Li4TaRh3O8 (R-3m)

Li4TaRh3O8 was derived from Li4NbCo3O8 (R-3m) by replacing Nb by Ta, then replacing Co by Rh.

How was it computed?
The geometry is from PBEsol (VASP, 520 eV cutoff) under symmetry constraints. Single-point runs followed with LAK (VASP). Values from the machine-learned potential PET-OMat-S follow a separate relaxation.

Computing times, on virtual CPUs of a shared server
Method | k-points | One run
PBEsol (VASP) | 7×7×7 | 2.2 min on 6 CPUs
LAK (VASP) | 7×7×7 | 6.4 min on 16 CPUs
PET-OMat-S | n/a | under 1 s on 1 CPU
One run is the wall time to compute the 16-atom cell from scratch, at fixed geometry with those k-points, plus any analysis of its bands, orbitals and charges, which differs between methods.

A machine-learned potential finds that this structure, once disturbed, distorts and gains at least 31 meV per atom. The density of states is a broadened average over interpolated bands, and can be 20% or more from the value at the Fermi level itself. PBEsol often misses the gap of magnetic compounds like this one. Bulk Li4TaRh3O8 was computed with parallel spins. At its relaxed geometry under PBEsol, one antiparallel start ends within 15 meV per magnetic atom, so the true order is left open.

Where are the atoms?
data_Li4TaRh3O8
_symmetry_space_group_name_H-M 'R-3m'
_symmetry_Int_Tables_number 166
_cell_length_a 6
_cell_length_b 6
_cell_length_c 14.823
_cell_angle_alpha 90
_cell_angle_beta 90
_cell_angle_gamma 120
loop_
_atom_site_label
_atom_site_fract_x
_atom_site_fract_y
_atom_site_fract_z
Li1 0 0 0.5
Li2 0 0.5 0.5
O1 0 0 0.2633
O2 0.1537 0.3074 0.0848
Rh1 0 0.5 0
Ta1 0 0 0

What does the calculation predict?
Property | Method and value
Formation energy (eV/atom) | PBEsol gives −1.557
Spin moment per atom (μB) | PBEsol gives 0.12, LAK gives 0.12
Volume per atom (Å³) | PBEsol gives 9.63, PET-OMat-S gives 10.03
Density of states within 0.4 eV of E_F (states/eV per atom) | PBEsol gives 0.28, LAK gives 0.20

It has no band gap in PBEsol, and the states at the Fermi level are mainly Rh d and O p. Local-orbital vdW-DF2 in the program SIESTA disagrees on the volume per atom, giving 10.88 Å³.

What is known of its stability?
At 0 K, PET-OMat-S finds it unstable, with imaginary vibration at the zone centre (down to 158i cm⁻¹).